Relaxed structures: Sc4PtNi2Au

Films of Sc4PtNi2Au with (10-10) faces were cut to different thicknesses. Each has the bulk's composition, and bare surfaces. Indices refer to the conventional cell of the ordered crystal (R-3m). On the cubic axes of the simpler crystal in which Pt and Au aren't told apart, (10-10) is of the type {211}. The in-plane lattice was held at the bulk's, and all atoms relaxed.

Sc4PtNi2Au (R-3m), relaxed in PBEsol:
{"group": "R-3m", "cell": {"a": 4.557, "c": 22.396}, "sites": [["Au", "3b", 0, 0, 0.5], ["Ni", "6c", 0, 0, 0.2522], ["Pt", "3a", 0, 0, 0], ["Sc", "6c", 0, 0, 0.1227], ["Sc", "6c", 0, 0, 0.3733]]}

The (10-10) surface of Sc4PtNi2Au (R-3m), 3.9 Å film, relaxed in r2SCAN:
24
Lattice="22.6023 0 0 0 4.5892 0 0 0 15.6313" pbc="T T F"
Sc 15.738 2.295 6.412
Sc 21.652 2.295 6.445
Sc 4.704 2.295 6.468
Sc 10.272 2.295 6.605
Au 18.839 2.295 6.561
Pt 7.592 2.295 6.845
Ni 2.055 2.295 6.971
Ni 13.254 2.295 7.131
Ni 20.709 0 7.722
Sc 0.889 0 7.821
Au 3.767 0 7.816
Sc 6.645 0 7.81
Pt 15.068 0 7.816
Sc 17.829 0 7.771
Ni 9.427 0 7.909
Sc 12.307 0 7.86
Ni 16.882 2.295 8.5
Ni 5.479 2.295 8.66
Pt 22.544 2.295 8.786
Sc 19.865 2.295 9.026
Au 11.298 2.295 9.07
Sc 2.831 2.295 9.163
Sc 8.485 2.295 9.186
Sc 14.399 2.295 9.22

The (10-10) surface of Sc4PtNi2Au (R-3m), 3.9 Å film, relaxed in PBEsol:
24
Lattice="22.3956 0 0 0 4.5573 0 0 0 15.6313" pbc="T T F"
Sc 15.611 2.279 6.416
Sc 4.656 2.279 6.46
Sc 21.456 2.279 6.46
Sc 10.177 2.279 6.596
Au 18.677 2.279 6.586
Pt 7.523 2.279 6.838
Ni 2.035 2.279 6.987
Ni 13.139 2.279 7.124
Ni 20.519 0 7.731
Sc 0.88 0 7.833
Au 3.733 0 7.816
Sc 6.585 0 7.799
Pt 14.93 0 7.816
Sc 17.67 0 7.768
Ni 9.341 0 7.9
Sc 12.191 0 7.864
Ni 16.722 2.279 8.507
Ni 5.43 2.279 8.644
Pt 22.337 2.279 8.793
Au 11.184 2.279 9.045
Sc 19.684 2.279 9.036
Sc 2.81 2.279 9.171
Sc 8.405 2.279 9.172
Sc 14.25 2.279 9.216

The (10-10) surface of Sc4PtNi2Au (R-3m), 5.3 Å film, relaxed in r2SCAN:
32
Lattice="22.6023 0 0 0 4.5892 0 0 0 16.9469" pbc="T T F"
Sc 4.662 2.295 6.446
Sc 10.201 2.295 6.648
Sc 15.73 2.295 6.566
Sc 21.608 2.295 6.598
Pt 7.441 2.295 6.735
Au 18.758 2.295 6.651
Ni 1.874 2.295 6.88
Ni 13.071 2.295 6.98
Sc 1.028 0 7.667
Sc 6.746 0 7.707
Sc 12.31 0 7.729
Au 3.864 0 7.751
Sc 17.858 0 7.769
Pt 15.111 0 7.904
Ni 9.637 0 8.099
Ni 20.961 0 8.053
Ni 5.431 2.295 8.848
Ni 16.71 2.295 8.894
Pt 22.559 2.295 9.042
Sc 2.758 2.295 9.218
Sc 8.322 2.295 9.24
Au 11.204 2.295 9.196
Sc 19.812 2.295 9.178
Sc 14.04 2.295 9.28
Ni 1.997 0 9.967
Ni 13.194 0 10.067
Pt 7.627 0 10.212
Sc 4.867 0 10.299
Sc 16.062 0 10.349
Au 18.913 0 10.296
Sc 21.94 0 10.381
Sc 10.406 0 10.501

The (10-10) surface of Sc4PtNi2Au (R-3m), 5.3 Å film, relaxed in PBEsol:
32
Lattice="22.3956 0 0 0 4.5573 0 0 0 16.9469" pbc="T T F"
Sc 4.618 2.279 6.459
Sc 10.104 2.279 6.646
Sc 15.594 2.279 6.57
Sc 21.416 2.279 6.607
Pt 7.38 2.279 6.748
Au 18.598 2.279 6.668
Ni 1.873 2.279 6.907
Ni 12.971 2.279 6.995
Sc 1.012 0 7.672
Sc 6.677 0 7.713
Sc 12.188 0 7.724
Au 3.824 0 7.772
Sc 17.695 0 7.771
Pt 14.968 0 7.908
Ni 9.542 0 8.1
Ni 20.763 0 8.06
Ni 5.388 2.279 8.847
Ni 16.563 2.279 8.887
Pt 22.358 2.279 9.038
Sc 2.742 2.279 9.223
Sc 8.253 2.279 9.234
Au 11.106 2.279 9.175
Sc 19.63 2.279 9.176
Sc 13.919 2.279 9.275
Ni 1.96 0 9.952
Ni 13.058 0 10.04
Pt 7.551 0 10.199
Sc 4.826 0 10.301
Sc 15.91 0 10.34
Au 18.728 0 10.279
Sc 21.732 0 10.377
Sc 10.312 0 10.488

The (10-10) surface of Sc4PtNi2Au (R-3m), 6.6 Å film, relaxed in r2SCAN:
40
Lattice="22.6023 0 0 0 4.5892 0 0 0 18.2625" pbc="T T F"
Sc 10.214 2.295 6.529
Sc 15.743 2.295 6.504
Au 18.737 2.295 6.516
Sc 4.653 2.295 6.581
Sc 21.673 2.295 6.567
Pt 7.398 2.295 6.726
Ni 1.841 2.295 6.93
Ni 13.054 2.295 6.852
Sc 12.305 0 7.677
Sc 17.829 0 7.721
Sc 0.994 0 7.781
Sc 6.724 0 7.783
Au 3.893 0 7.936
Pt 15.139 0 7.872
Ni 20.95 0 7.939
Ni 9.635 0 7.995
Sc 19.807 2.295 9.04
Pt 0 2.295 9.131
Sc 8.475 2.295 9.131
Au 11.301 2.295 9.131
Sc 14.127 2.295 9.132
Ni 16.954 2.295 9.072
Sc 2.795 2.295 9.223
Ni 5.648 2.295 9.19
Ni 1.653 0 10.323
Ni 12.967 0 10.267
Au 18.709 0 10.326
Pt 7.463 0 10.391
Sc 4.773 0 10.542
Sc 15.878 0 10.479
Sc 21.609 0 10.482
Sc 10.297 0 10.586
Ni 20.761 2.295 11.332
Ni 9.548 2.295 11.41
Pt 15.205 2.295 11.536
Sc 0.929 2.295 11.696
Au 3.865 2.295 11.747
Sc 12.388 2.295 11.733
Sc 17.949 2.295 11.682
Sc 6.86 2.295 11.759

The (10-10) surface of Sc4PtNi2Au (R-3m), 6.6 Å film, relaxed in PBEsol:
40
Lattice="22.3956 0 0 0 4.5573 0 0 0 18.2625" pbc="T T F"
Sc 10.119 2.279 6.545
Sc 15.605 2.279 6.52
Au 18.571 2.279 6.539
Sc 4.612 2.279 6.589
Sc 21.475 2.279 6.582
Pt 7.337 2.279 6.741
Ni 12.942 2.279 6.875
Ni 1.83 2.279 6.951
Sc 12.188 0 7.692
Sc 17.669 0 7.735
Sc 0.98 0 7.791
Sc 6.658 0 7.793
Au 3.848 0 7.935
Pt 14.994 0 7.878
Ni 9.539 0 8.008
Ni 20.748 0 7.952
Sc 19.621 2.279 9.041
Pt 0 2.279 9.131
Sc 8.393 2.279 9.13
Au 11.198 2.279 9.131
Sc 14.002 2.279 9.133
Ni 16.801 2.279 9.078
Sc 2.775 2.279 9.221
Ni 5.594 2.279 9.185
Ni 1.647 0 10.31
Ni 12.857 0 10.255
Au 18.548 0 10.328
Pt 7.402 0 10.385
Sc 4.727 0 10.527
Sc 15.737 0 10.47
Sc 21.415 0 10.472
Sc 10.207 0 10.571
Ni 20.566 2.279 11.312
Ni 9.453 2.279 11.388
Pt 15.058 2.279 11.522
Sc 0.921 2.279 11.681
Au 3.824 2.279 11.723
Sc 6.791 2.279 11.743
Sc 12.277 2.279 11.717
Sc 17.783 2.279 11.673
